Ba3SrGa4Si4 (P-6m2)

This crystal was built from SrGaSi (P-6m2) by replacing 75% of the Sr by Ba in an ordered pattern.

How was it computed?
Our DFT code relaxed the cell in r2SCAN, with our DFT code's soft PAW datasets, plane waves to 500 eV, Gaussian smearing of 0.1 eV. A copy was also relaxed with the hybrid HSE06 (our DFT code) and PBEsol (our DFT code).

Computing times, on virtual CPUs of a shared AMD EPYC server
Method | k-points | One run
r2SCAN (our DFT code) | 7×5×5 | 69 s on 1 CPU
PBEsol (our DFT code) | 7×5×5 | 45 s on 1 CPU
r2SCAN+rVV10 (VASP) | 7×5×5 | not given
HSE06 (our DFT code) | 7×5×5 | 2.5 min on 8 CPUs
One run is the wall time to compute the 12-atom cell from scratch, at fixed geometry with those k-points, plus any analysis of its bands, orbitals and charges, which differs between methods.

HSE06 tends to make a metal's bands too wide and its moments too large, so a GGA is often nearer to measurement. The density of states is a broadened average over interpolated bands, and can be 20% or more from the value at the Fermi level itself.

What does the calculation predict?
Formation energy (eV/atom): r2SCAN gives −0.547, HSE06 gives −0.485, PBEsol gives −0.502
Volume per atom (Å³): r2SCAN gives 26.08, HSE06 gives 26.10, PBEsol gives 25.22
Bulk modulus (GPa): HSE06 gives 54, PBEsol gives 55
Density of states within 0.4 eV of E_F (states/eV per atom): r2SCAN gives 0.40, HSE06 gives 0.36, PBEsol gives 0.46

It has no band gap in r2SCAN. It has none in HSE06 either. GAM in the program VASP disagrees on the formation energy, giving −0.174 eV/atom.

What is known of its stability?
At 0 K, r2SCAN finds it unstable, with imaginary vibration at the zone centre (down to 45i cm⁻¹). Its r2SCAN energy of mixing from SrGaSi and BaGaSi in the P-6m2 structure is +8 meV/atom.

Where are the atoms?
The crystal is hexagonal (P-6m2). Its primitive cell in POSCAR format:
Ba3SrGa4Si4
1.0
0 0 5.0666
8.4452 0 0
-4.2226 7.3138 0
Si Ga Ba Sr
4 4 3 1
Direct
0.5 0.3341 0.1681
0.5 0.3341 0.6659
0.5 0.8333 0.1667
0.5 0.8319 0.6659
0.5 0.1685 0.3343
0.5 0.1667 0.8333
0.5 0.6657 0.3343
0.5 0.6657 0.8315
0 0.9999 0.0001
0 0.9999 0.4998
0 0.5002 0.0001
0 0.5 0.5